Relaxed structures: MnFeC2O6

In MnFeC2O6, every Mn atom was replaced by Ni or Cu. Each began in the structure of MnFeC2O6, and the atoms and the lattice relaxed within its symmetry.

MnFeC2O6 (R-3), spin-polarized, relaxed in PBE:
{"group": "R-3", "cell": {"a": 4.772, "c": 15.616}, "sites": [["C", "6c", 0, 0, 0.248], ["Fe", "3b", 0, 0, 0.5], ["Mn", "3a", 0, 0, 0], ["O", "18f", 0.005, 0.7309, 0.2484]]}

CuFeC2O6 (R-3), held on the lattice of MnFeC2O6, spin-polarized, relaxed in PBE:
{"group": "R-3", "cell": {"a": 4.772, "c": 15.615}, "sites": [["C", "6c", 0, 0, 0.2456], ["Cu", "3a", 0, 0, 0], ["Fe", "3b", 0, 0, 0.5], ["O", "18f", 0.0158, 0.7362, 0.246]]}
